Orthorhombic HfRuNiSi2 from first principles

This crystal was modelled from HfCoNiSi2 (Cccm; itself made from Co2HfSi2 by substitution) by replacing Co by Ru.

Method
The geometry is from r2SCAN (VASP, 450 eV cutoff) under symmetry constraints. Values from the machine-learned potential SevenNet-l3i5 follow a separate relaxation.

Computing times, on virtual CPUs of a shared Intel Xeon server
Method | k-points | One run
r2SCAN (VASP) | 7×7×6 | 3.3 min on 12 CPUs
SCAN (VASP) | 7×7×6 | 7.2 min on 4 CPUs
SevenNet-l3i5 | n/a | under 1 s on 1 CPU
One run is the wall time to compute the 10-atom cell from scratch, at fixed geometry with those k-points, plus any analysis of its bands, orbitals and charges, which differs between methods.

The properties listed below are for a state with no moment on Ni. The density of states is a broadened average over interpolated bands, and can be 20% or more from the value at the Fermi level itself.

Structure
The crystal is orthorhombic (Cccm). Its primitive cell in extended XYZ format, in Å:
10
Lattice="-2.9072 -4.6226 0 5.4599 -0.0993 0 0 0 5.6134" pbc="T T T"
Si -0.415 -1.808 0
Si 2.968 -2.914 0
Si 0.812 -4.079 2.807
Si 1.74 -0.643 2.807
Ru 0 0 4.21
Ru 0 0 1.403
Ni 1.276 -2.361 4.21
Ni 1.276 -2.361 1.403
Hf 2.73 -0.05 0
Hf -1.454 -2.311 2.807

Stability
At 0 K, SevenNet-l3i5 finds no imaginary vibration in a supercell of 80 atoms.

Properties
Formation energy (eV/atom): r2SCAN gives −0.764, SevenNet-l3i5 gives −0.759
Volume per atom (Å³): r2SCAN gives 14.33, SevenNet-l3i5 gives 14.71
Bulk modulus (GPa): SevenNet-l3i5 gives 178
Density of states at E_F (states/eV per atom): r2SCAN gives 0.39

It has no band gap in r2SCAN, and the states at the Fermi level are mainly Ru d, Hf d and Ni d.